YNaOS (P3m1)

YNaOS was built from YAgOS (P3m1; itself made from ZnO by substitution) by replacing Ag by Na.

How was it computed?
The geometry is from PBEsol (VASP, 520 eV cutoff) under symmetry constraints.

Computing times, on virtual CPUs of a shared server
Method | k-points | One run
PBEsol (VASP) | 7×7×7 | 45 s on 1 CPU
One run is the wall time to compute the 4-atom cell from scratch, at fixed geometry with those k-points, plus any analysis of its bands, orbitals and charges, which differs between methods.

The cell's proportions changed by 56% as it relaxed. The formation energy's elemental references include the S8 molecule.

Where are the atoms?
The crystal is trigonal (P3m1). Its primitive cell in JSON:
{"lattice_angstrom": [[4.2468, 0.0, 0.0], [-2.1234, 3.6778, 0.0], [0.0, 0.0, 6.3785]], "species": ["O", "S", "Y", "Na"], "fractional": [[0.0, 0.0, 0.8537], [0.6667, 0.3333, 0.4009], [0.0, 0.0, 0.5484], [0.6667, 0.3333, 0.9577]]}

Na has 3 O at 2.54 and 1 S at 2.83 Å; Y has 1 O at 1.95 and 3 S at 2.63 Å.

What does the calculation predict?
Method | Band gap (eV) | Formation energy (eV/atom) | Volume per atom (Å³) | Highest TO phonon at Γ (cm⁻¹)
PBEsol | 3.22 | −1.959 | 24.91 | 661

In PBEsol the gap is indirect. The machine-learned potential SevenNet-l3i5 has no result, as it relaxes the crystal to another structure.

What is known of its stability?
At 0 K, PBEsol finds no imaginary vibration at the zone centre.